Relaxed structures: Hf2TaSSe5

Sheets with different numbers of layers were taken from layered Hf2TaSSe5, stacked as in the bulk. Each sheet stands free in vacuum, and its atoms and in-plane lattice relaxed.

Hf2TaSSe5 (Cm), relaxed in rVV10:
{"group": "Cm", "cell": {"a": 13.924, "b": 3.673, "c": 8.887, "beta": 106.8}, "sites": [["Hf", "2a", 0.332, 0, 0.6685], ["Hf", "2a", 0.4979, 0.5, 0.0018], ["S", "2a", 0.366, 0, 0.9689], ["Se", "2a", 0.0248, 0, 0.3142], ["Se", "2a", 0.1458, 0.5, 0.0305], ["Se", "2a", 0.1866, 0.5, 0.6394], ["Se", "2a", 0.3055, 0, 0.3537], ["Se", "2a", 0.476, 0.5, 0.6895], ["Ta", "2a", 0.1655, 0.5, 0.3335]]}

A sheet of Hf2TaSSe5 (Cm), 1 layer, relaxed in r2SCAN+D3(BJ):
9
Lattice="3.6376 0 0 -1.8188 9.4793 0 0 0 16.2706" pbc="T T F"
Se 0 2.145 6.542
Se 1.819 5.224 6.526
S 0 8.436 6.71
Ta 1.819 3.156 8.122
Hf 0 6.325 8.124
Hf 1.819 9.474 8.123
Se 1.819 1.117 9.729
Se 0 4.158 9.693
Se 1.819 7.361 9.754

A sheet of Hf2TaSSe5 (Cm), 1 layer, relaxed in rVV10:
9
Lattice="3.677 0 0 -1.8385 9.578 0 0 0 16.2706" pbc="T T F"
Se 0 2.166 6.51
Se 1.838 5.28 6.494
S 0 8.526 6.693
Ta 1.838 3.188 8.123
Hf 0 6.391 8.119
Hf 1.838 9.572 8.119
Se 0 4.205 9.724
Se 1.838 1.126 9.759
Se 1.838 7.436 9.782

A sheet of Hf2TaSSe5 (Cm), 2 layers, relaxed in r2SCAN+D3(BJ):
18
Lattice="3.633 0 0 -1.8165 9.4691 0 0 0 22.4566" pbc="T T F"
Se 0 2.149 6.543
Se 1.817 5.213 6.519
S 0 8.435 6.703
Hf 0 0.002 8.117
Ta 1.817 3.153 8.132
Hf 0 6.319 8.111
Se 1.817 1.12 9.732
Se 0 4.165 9.698
Se 1.816 7.356 9.736
Se 1.817 5.295 12.729
Se 0 8.377 12.724
S 0 2.107 12.893
Hf 0 0.004 14.323
Hf 1.817 3.149 14.307
Ta 0 6.309 14.304
Se 1.817 1.045 15.948
Se 0 4.271 15.914
Se 1.817 7.307 15.886

A sheet of Hf2TaSSe5 (Cm), 2 layers, relaxed in rVV10:
18
Lattice="3.6755 0 0 -1.8377 9.5745 0 0 0 22.4566" pbc="T T F"
Se 0 2.173 6.509
Se 1.838 5.271 6.483
S 0 8.532 6.683
Hf 0 0.004 8.11
Ta 1.838 3.187 8.135
Hf 0 6.39 8.099
Se 0 4.216 9.729
Se 1.838 1.13 9.763
Se 1.838 7.437 9.759
Se 1.838 5.351 12.697
Se 0 8.473 12.695
S 0 2.131 12.876
Hf 0 0.004 14.324
Hf 1.838 3.183 14.306
Ta 0 6.379 14.305
Se 0 4.315 15.945
Se 1.838 7.389 15.919
Se 1.838 1.056 15.981
